Relaxed structures: KAg2SbS4

In KAg2SbS4, every Sb atom was replaced by P, Nb or Ta. Each began in the structure of KAg2SbS4, and the atoms and the lattice relaxed within its symmetry.

KAg2PS4 (I-42m), held on the lattice of KAg2SbS4, relaxed in PBE (VASP):
{"group": "I-42m", "cell": {"a": 6.791, "c": 9.22}, "sites": [["Ag", "4d", 0, 0.5, 0.25], ["K", "2a", 0, 0, 0], ["P", "2b", 0, 0, 0.5], ["S", "8i", 0.1778, 0.1778, 0.3688]]}
